Tetragonal RuTiTaO6 from first principles

RuTiTaO6 was modelled from VTiTaO6 (P42nm) by replacing V by Ru.

How was it computed?
We optimised the atoms and lattice with plane-wave r2SCAN in VASP, keeping the symmetry. We then ran the hybrid HSE06 (VASP) and PBEsol+SOC (VASP) on the result. For comparison we relaxed it with PBEsol (VASP).

Computing times, on virtual CPUs of a shared AMD EPYC server
Method | k-points | One run
r2SCAN (VASP) | 6×6×3 | not given
PBEsol (VASP) | 6×6×3 | not given
PBEsol+SOC (VASP) | 6×6×3 | not given
SCAN (VASP) | 6×6×3 | not given
HSE06 (VASP) | 4×4×2 | not given
PBEsol+DMFT (w2dynamics) | 8×8×4 | 37 min on 8 CPUs
One run is the wall time to compute the 18-atom cell from scratch, at fixed geometry with those k-points, plus any analysis of its bands, orbitals and charges, which differs between methods. DMFT's k-points and times are for primitive cells, which can have fewer atoms, and one run covers its bands and all the iterations of its loop.

The density of states is a broadened average over interpolated bands, and can be 20% or more from the value at the Fermi level itself. Bulk RuTiTaO6 was computed with parallel spins. At its relaxed geometry under PBEsol, one antiparallel start ends about 35 meV per magnetic atom higher, and no other order was tried. A review of the runs doubts the band gap, formation energy, spin moment per atom and density of states from SCAN (VASP), as the run may have ended in a false, metastable or unconverged electronic or spin state.

What does the calculation predict?
Property | r2SCAN | HSE06 | PBEsol | PBEsol+SOC
Band gap (eV) | 0.18 | 1.71 | 0.00 | 0.00
Formation energy (eV/atom) | −2.601 | n/a | −2.407 | n/a
Spin moment per atom (μB) | 0.11 | 0.11 | 0.11 | 0.11
Volume per atom (Å³) | 11.04 | n/a | 10.86 | n/a
Density of states within 0.4 eV of E_F (states/eV per atom) | n/a | n/a | 0.33 | 0.35

The r2SCAN gap is so narrow that the bands may be crossed or inverted. Dynamical mean-field theory (PBEsol+DMFT in w2dynamics; U = 4.8 eV and J = 0.62 eV on Ru d; U = 4.6 eV and J = 0.57 eV on Ti d; a static U of 8 eV on O p) describes the paramagnet at 600 K. Such results depend on U and J, and a gap is typically 0.6 eV off. The paramagnet is an insulator, whose states are 76% Ti and Ru d just below the gap and 85% just above. It has a gap of about 0.8 eV and unscreened d moments of up to 0.9 μB.

What is known of its stability?
At 0 K, the machine-learned potential PET-OMat-S finds it unstable, with imaginary vibration in a supercell of 72 atoms (down to 88i cm⁻¹).

Where are the atoms?
data_RuTiTaO6
_symmetry_space_group_name_H-M 'P42nm'
_symmetry_Int_Tables_number 102
_cell_length_a 4.723
_cell_length_b 4.723
_cell_length_c 8.907
_cell_angle_alpha 90
_cell_angle_beta 90
_cell_angle_gamma 90
loop_
_atom_site_label
_atom_site_fract_x
_atom_site_fract_y
_atom_site_fract_z
O1 0.1935 0.1935 0.1691
O2 0.2024 0.2024 0.8407
O3 0.2083 0.2083 0.499
Ti1 0 0 0.9979
Ru1 0 0 0.6684
Ta1 0 0 0.3429